Relaxed structures: CuAlSiO4

In CuAlSiO4 at 3 GPa, every Al atom was replaced by Sc or Ga. Each began in the structure of CuAlSiO4, and the atoms and the lattice relaxed at 3 GPa within its symmetry.

CuAlSiO4 (I212121), at 3 GPa, relaxed in PBEsol (VASP):
{"group": "I2_12_12_1", "cell": {"a": 6.652, "b": 6.677, "c": 6.683}, "sites": [["Al", "4b", 0.25, 0.3951, 0.5], ["Cu", "4a", 0.099, 0, 0.75], ["O", "8d", 0.0341, 0.4468, 0.008], ["O", "8d", 0.2027, 0.2404, 0.2905], ["Si", "4c", 0, 0.25, 0.1503]]}

CuGaSiO4 (I212121), at 3 GPa, relaxed in r2SCAN (VASP):
{"group": "I2_12_12_1", "cell": {"a": 6.638, "b": 6.768, "c": 6.889}, "sites": [["Cu", "4a", 0.1517, 0, 0.75], ["Ga", "4c", 0, 0.25, 0.3498], ["O", "8d", 0.0462, 0.4653, 0.5073], ["O", "8d", 0.2282, 0.2605, 0.1924], ["Si", "4b", 0.25, 0.3993, 0]]}

CuGaSiO4 (I212121), at 3 GPa, relaxed in PBEsol (VASP):
{"group": "I2_12_12_1", "cell": {"a": 6.661, "b": 6.747, "c": 6.851}, "sites": [["Cu", "4a", 0.1525, 0, 0.75], ["Ga", "4c", 0, 0.25, 0.351], ["O", "8d", 0.0447, 0.466, 0.5095], ["O", "8d", 0.2283, 0.2591, 0.1945], ["Si", "4b", 0.25, 0.3992, 0]]}
